Relaxed structures: NaH3N3C3O3Cl

Biaxial strain was applied to NaH3N3C3O3Cl in the (0001) plane. Positive strain is tensile. The atoms and the rest of the lattice relaxed, so that the only stress is the imposed one.

NaH3N3C3O3Cl (R3m), relaxed in r2SCAN+D4 (our DFT code):
{"group": "R3m", "cell": {"a": 8.035, "c": 9.86}, "sites": [["C", "9b", 0.2014, 0.1007, 0.3996], ["Cl", "3a", 0, 0, 0.7211], ["H", "9b", 0.1698, 0.3396, 0.3969], ["N", "9b", 0.096, 0.192, 0.397], ["Na", "3a", 0, 0, 0.9858], ["O", "9b", 0.0429, 0.5215, 0.7372]]}

NaH3N3C3O3Cl (R3m), -0.75% biaxial strain in the (0001) plane, relaxed in r2SCAN (our DFT code):
{"group": "R3m", "cell": {"a": 8.0, "c": 10.135}, "sites": [["C", "9b", 0.2023, 0.1012, 0.4001], ["Cl", "3a", 0, 0, 0.7213], ["H", "9b", 0.1706, 0.3412, 0.3973], ["N", "9b", 0.0964, 0.1928, 0.3982], ["Na", "3a", 0, 0, 0.9811], ["O", "9b", 0.0447, 0.5224, 0.7366]]}

NaH3N3C3O3Cl (R3m), -0.75% biaxial strain in the (0001) plane, relaxed in PBEsol (our DFT code):
{"group": "R3m", "cell": {"a": 7.944, "c": 10.543}, "sites": [["C", "9b", 0.2041, 0.1021, 0.4006], ["Cl", "3a", 0, 0, 0.7238], ["H", "9b", 0.1734, 0.3468, 0.3979], ["N", "9b", 0.0973, 0.1947, 0.3999], ["Na", "3a", 0, 0, 0.975], ["O", "9b", 0.0485, 0.5243, 0.7351]]}

NaH3N3C3O3Cl (R3m), -0.75% biaxial strain in the (0001) plane, relaxed in r2SCAN+D4 (our DFT code):
{"group": "R3m", "cell": {"a": 7.975, "c": 9.935}, "sites": [["C", "9b", 0.2027, 0.1014, 0.4002], ["Cl", "3a", 0, 0, 0.7192], ["H", "9b", 0.1711, 0.3421, 0.397], ["N", "9b", 0.0967, 0.1933, 0.3976], ["Na", "3a", 0, 0, 0.9816], ["O", "9b", 0.0456, 0.5228, 0.738]]}

NaH3N3C3O3Cl (R3m), -0.75% biaxial strain in the (0001) plane, relaxed in LDA (CP2K):
{"group": "R3m", "cell": {"a": 7.839, "c": 9.741}, "sites": [["C", "9b", 0.2054, 0.1027, 0.4012], ["Cl", "3a", 0, 0, 0.7136], ["H", "9b", 0.1757, 0.3514, 0.396], ["N", "9b", 0.0982, 0.1964, 0.398], ["Na", "3a", 0, 0, 0.9771], ["O", "9b", 0.052, 0.526, 0.741]]}

NaH3N3C3O3Cl (R3m), -1.5% biaxial strain in the (0001) plane, relaxed in r2SCAN (our DFT code):
{"group": "R3m", "cell": {"a": 7.939, "c": 10.22}, "sites": [["C", "9b", 0.2037, 0.1019, 0.4007], ["Cl", "3a", 0, 0, 0.7196], ["H", "9b", 0.1719, 0.3438, 0.3974], ["N", "9b", 0.0971, 0.1942, 0.3989], ["Na", "3a", 0, 0, 0.977], ["O", "9b", 0.0474, 0.5237, 0.7371]]}

NaH3N3C3O3Cl (R3m), -1.5% biaxial strain in the (0001) plane, relaxed in PBEsol (our DFT code):
{"group": "R3m", "cell": {"a": 7.884, "c": 10.642}, "sites": [["C", "9b", 0.2056, 0.1028, 0.4011], ["Cl", "3a", 0, 0, 0.7225], ["H", "9b", 0.1747, 0.3494, 0.398], ["N", "9b", 0.098, 0.1961, 0.4006], ["Na", "3a", 0, 0, 0.9713], ["O", "9b", 0.0513, 0.5257, 0.7354]]}

NaH3N3C3O3Cl (R3m), -1.5% biaxial strain in the (0001) plane, relaxed in r2SCAN+D4 (our DFT code):
{"group": "R3m", "cell": {"a": 7.915, "c": 10.017}, "sites": [["C", "9b", 0.2041, 0.1021, 0.4008], ["Cl", "3a", 0, 0, 0.7173], ["H", "9b", 0.1723, 0.3447, 0.3971], ["N", "9b", 0.0973, 0.1947, 0.3983], ["Na", "3a", 0, 0, 0.9774], ["O", "9b", 0.0483, 0.5241, 0.7386]]}

NaH3N3C3O3Cl (R3m), -1.5% biaxial strain in the (0001) plane, relaxed in LDA (CP2K):
{"group": "R3m", "cell": {"a": 7.779, "c": 9.79}, "sites": [["C", "9b", 0.2067, 0.1034, 0.4013], ["Cl", "3a", 0, 0, 0.7127], ["H", "9b", 0.177, 0.3539, 0.3956], ["N", "9b", 0.0989, 0.1978, 0.3977], ["Na", "3a", 0, 0, 0.9758], ["O", "9b", 0.0545, 0.5273, 0.7422]]}

NaH3N3C3O3Cl (R3m), -2.25% biaxial strain in the (0001) plane, relaxed in r2SCAN (our DFT code):
{"group": "R3m", "cell": {"a": 7.879, "c": 10.306}, "sites": [["C", "9b", 0.2052, 0.1026, 0.4013], ["Cl", "3a", 0, 0, 0.7178], ["H", "9b", 0.1732, 0.3463, 0.3976], ["N", "9b", 0.0978, 0.1956, 0.3997], ["Na", "3a", 0, 0, 0.973], ["O", "9b", 0.0502, 0.5251, 0.7376]]}

NaH3N3C3O3Cl (R3m), -2.25% biaxial strain in the (0001) plane, relaxed in PBEsol (our DFT code):
{"group": "R3m", "cell": {"a": 7.824, "c": 10.746}, "sites": [["C", "9b", 0.207, 0.1035, 0.4017], ["Cl", "3a", 0, 0, 0.7212], ["H", "9b", 0.176, 0.352, 0.3981], ["N", "9b", 0.0987, 0.1975, 0.4014], ["Na", "3a", 0, 0, 0.9677], ["O", "9b", 0.0541, 0.5271, 0.7356]]}

NaH3N3C3O3Cl (R3m), -2.25% biaxial strain in the (0001) plane, relaxed in r2SCAN+D4 (our DFT code):
{"group": "R3m", "cell": {"a": 7.855, "c": 10.098}, "sites": [["C", "9b", 0.2055, 0.1028, 0.4014], ["Cl", "3a", 0, 0, 0.7154], ["H", "9b", 0.1736, 0.3472, 0.3972], ["N", "9b", 0.098, 0.1961, 0.399], ["Na", "3a", 0, 0, 0.9732], ["O", "9b", 0.0511, 0.5255, 0.7391]]}

NaH3N3C3O3Cl (R3m), -2.25% biaxial strain in the (0001) plane, relaxed in LDA (CP2K):
{"group": "R3m", "cell": {"a": 7.72, "c": 9.911}, "sites": [["C", "9b", 0.2083, 0.1042, 0.4024], ["Cl", "3a", 0, 0, 0.71], ["H", "9b", 0.1783, 0.3565, 0.396], ["N", "9b", 0.0996, 0.1992, 0.3995], ["Na", "3a", 0, 0, 0.9692], ["O", "9b", 0.0576, 0.5288, 0.742]]}

NaH3N3C3O3Cl (R3m), -2.25% biaxial strain in the (0001) plane, other dimensions held, relaxed in r2SCAN (our DFT code):
{"group": "R3m", "cell": {"a": 7.879, "c": 10.053}, "sites": [["C", "9b", 0.2049, 0.1025, 0.4011], ["Cl", "3a", 0, 0, 0.7159], ["H", "9b", 0.1731, 0.3462, 0.3972], ["N", "9b", 0.0978, 0.1955, 0.3987], ["Na", "3a", 0, 0, 0.9749], ["O", "9b", 0.0499, 0.525, 0.739]]}

NaH3N3C3O3Cl (R3m), -2.25% biaxial strain in the (0001) plane, other dimensions held, relaxed in PBEsol (our DFT code):
{"group": "R3m", "cell": {"a": 7.824, "c": 10.44}, "sites": [["C", "9b", 0.2068, 0.1034, 0.4019], ["Cl", "3a", 0, 0, 0.7171], ["H", "9b", 0.1759, 0.3518, 0.3975], ["N", "9b", 0.0987, 0.1974, 0.4008], ["Na", "3a", 0, 0, 0.9687], ["O", "9b", 0.0539, 0.527, 0.7375]]}

NaH3N3C3O3Cl (R3m), -2.25% biaxial strain in the (0001) plane, other dimensions held, relaxed in r2SCAN+D4 (our DFT code):
{"group": "R3m", "cell": {"a": 7.855, "c": 9.858}, "sites": [["C", "9b", 0.2053, 0.1026, 0.4011], ["Cl", "3a", 0, 0, 0.7141], ["H", "9b", 0.1736, 0.3471, 0.3969], ["N", "9b", 0.098, 0.196, 0.398], ["Na", "3a", 0, 0, 0.9755], ["O", "9b", 0.0507, 0.5254, 0.7405]]}

NaH3N3C3O3Cl (R3m), -2.25% biaxial strain in the (0001) plane, other dimensions held, relaxed in LDA (CP2K):
{"group": "R3m", "cell": {"a": 7.72, "c": 9.625}, "sites": [["C", "9b", 0.2078, 0.1039, 0.4015], ["Cl", "3a", 0, 0, 0.7099], ["H", "9b", 0.1782, 0.3564, 0.3951], ["N", "9b", 0.0995, 0.1991, 0.397], ["Na", "3a", 0, 0, 0.9746], ["O", "9b", 0.0568, 0.5284, 0.7446]]}
